Relaxed structures: CuAlSTe

Biaxial strain was applied to CuAlSTe in the (001) plane. Positive strain is tensile. Indices refer to the conventional cell of the ordered crystal (Cc). On the tetragonal axes of the simpler crystal in which Al and Cu aren't told apart, (001) is of the type {001}. The atoms and the rest of the lattice relaxed, so that the only stress is the imposed one.

CuAlSTe (Cc), +1% biaxial strain in the (001) plane, relaxed in r2SCAN:
{"group": "Cc", "cell": {"a": 8.081, "b": 8.081, "c": 6.799, "beta": 125.3}, "sites": [["Al", "4a", 0.4556, 0.1062, 0.0014], ["Cu", "4a", 0.0001, 0.1508, 0], ["S", "4a", 0.3506, 0.1209, 0.251], ["Te", "4a", 0.3519, 0.3786, 0.7502]]}

CuAlSTe (Cc), +1% biaxial strain in the (001) plane, relaxed in PBEsol:
{"group": "Cc", "cell": {"a": 8.016, "b": 8.01, "c": 6.765, "beta": 125.29}, "sites": [["Al", "4a", 0.4549, 0.1063, 0.0014], ["Cu", "4a", 0.0012, 0.1521, 0.0001], ["S", "4a", 0.3479, 0.1239, 0.2511], ["Te", "4a", 0.3542, 0.3811, 0.7499]]}

CuAlSTe (Cc), +2% biaxial strain in the (001) plane, relaxed in r2SCAN:
{"group": "Cc", "cell": {"a": 8.161, "b": 8.161, "c": 6.769, "beta": 125.9}, "sites": [["Al", "4a", 0.4559, 0.1065, 0.0014], ["Cu", "4a", 0.4999, 0.3493, 0.5], ["S", "4a", 0.351, 0.1205, 0.2509], ["Te", "4a", 0.3515, 0.3782, 0.7503]]}

CuAlSTe (Cc), +2% biaxial strain in the (001) plane, relaxed in PBEsol:
{"group": "Cc", "cell": {"a": 8.096, "b": 8.089, "c": 6.731, "beta": 125.91}, "sites": [["Al", "4a", 0.4553, 0.1066, 0.0014], ["Cu", "4a", 0.001, 0.1519, 0.0001], ["S", "4a", 0.3482, 0.1236, 0.2511], ["Te", "4a", 0.3539, 0.3808, 0.75]]}

CuAlSTe (Cc), +3% biaxial strain in the (001) plane, relaxed in r2SCAN:
{"group": "Cc", "cell": {"a": 8.241, "b": 8.241, "c": 6.738, "beta": 126.52}, "sites": [["Al", "4a", 0.4563, 0.1067, 0.0013], ["Cu", "4a", 0.4996, 0.3493, 0.5001], ["S", "4a", 0.3512, 0.12, 0.2507], ["Te", "4a", 0.3512, 0.3778, 0.7505]]}

CuAlSTe (Cc), +3% biaxial strain in the (001) plane, relaxed in PBEsol:
{"group": "Cc", "cell": {"a": 8.175, "b": 8.169, "c": 6.697, "beta": 126.55}, "sites": [["Al", "4a", 0.4555, 0.1069, 0.0014], ["Cu", "4a", 0.0007, 0.1518, 0.0001], ["S", "4a", 0.3484, 0.1233, 0.251], ["Te", "4a", 0.3536, 0.3804, 0.75]]}

CuAlSTe (Cc), +3% biaxial strain in the (001) plane, other dimensions held, relaxed in r2SCAN:
{"group": "Cc", "cell": {"a": 8.241, "b": 8.241, "c": 6.898, "beta": 125.51}, "sites": [["Al", "4a", 0.4562, 0.1062, 0.0013], ["Cu", "4a", 0.4989, 0.3501, 0.5], ["S", "4a", 0.3522, 0.1196, 0.2508], ["Te", "4a", 0.3509, 0.3772, 0.7505]]}

CuAlSTe (Cc), +3% biaxial strain in the (001) plane, other dimensions held, relaxed in PBEsol:
{"group": "Cc", "cell": {"a": 8.175, "b": 8.169, "c": 6.865, "beta": 125.47}, "sites": [["Al", "4a", 0.4554, 0.1063, 0.0011], ["Cu", "4a", 0.0005, 0.1512, 0.0004], ["S", "4a", 0.349, 0.1233, 0.251], ["Te", "4a", 0.3534, 0.38, 0.7501]]}
